Trigonal Mg4CoPt4Sn6 from first principles

The starting structure is that of Mg4Pt5Sn6 (R3m), with the Pt on one of its sites replaced by Co.

VASP relaxed the atoms and the lattice in PBE, with PBE PAW potentials (Mg, Co, Sn_d, Pt), a 520 eV cutoff, Gaussian smearing of 0.1 eV and 7×7×7 k-points along the computed cell's own vectors. The spins are collinear and spin–orbit coupling is left out, so no moment has an orbital part. An atom's moment is the part within a sphere round it, so the atoms' moments needn't add up to the cell's.

Computing times, on virtual CPUs of a shared server
Method | k-points | Work | Runs | Total CPU time
PBE (VASP) | 7×7×7 | 1 cell of 15 atoms, relaxed | 2 | 5.1 h
A total includes any relaxation, mostly from another method's geometry, and further runs for band edges, spin states, other properties or references, whose cells and meshes can differ.

The PBE formation energy is against the pure elements, each relaxed by the same method, and has no fitted corrections. In a test on known compounds, such values lay typically 0.05 eV per atom from measured enthalpies, and over 0.18 in one case of ten. It doesn't show whether the crystal is stable against other compounds.

The crystal is trigonal (R3m). Its 15-atom cell in JSON:
{"lattice_angstrom": [[2.237, 3.8747, 0.0], [-2.237, 3.8747, 0.0], [0.0, -2.5831, 18.3884]], "species": ["Mg", "Mg", "Mg", "Mg", "Co", "Sn", "Sn", "Sn", "Sn", "Sn", "Sn", "Pt", "Pt", "Pt", "Pt"], "fractional": [[0.2973, 0.2973, 0.8918], [0.9012, 0.9012, 0.7036], [0.501, 0.501, 0.5031], [0.1016, 0.1016, 0.3047], [0.9486, 0.9486, 0.8457], [0.4021, 0.4021, 0.2062], [0.2007, 0.2007, 0.6022], [0.8005, 0.8005, 0.4015], [0.9945, 0.9945, 0.9834], [0.6021, 0.6021, 0.8063], [0.6991, 0.6991, 0.0974], [0.551, 0.551, 0.653], [0.1511, 0.1511, 0.4532], [0.7501, 0.7501, 0.2504], [0.3492, 0.3492, 0.0475]]}

Spin moments in μB, in the same order of atoms:
PBE: 0.00 0.00 0.00 0.00 0.01 0.00 0.00 0.00 0.00 0.00 0.00 0.00 0.00 0.00 0.00

Property | Method and value
Net spin moment of the 15-atom cell | PBE gives 0.01 μB
Formation energy | PBE gives −0.510 eV/atom
Volume | PBE gives 21.25 Å³ per atom

In PBE the state given has no atom with a moment of 0.1 μB or more, and no gap or one of under 0.1 eV. Its spins started with sizes of 2.5 μB on Co. The crystal was relaxed from a start with parallel spins. No antiparallel start was tried, and one might keep its moments. The relaxation kept the symmetry of the atoms and their starting spins. Any distortions of under 0.02 Å were then averaged out.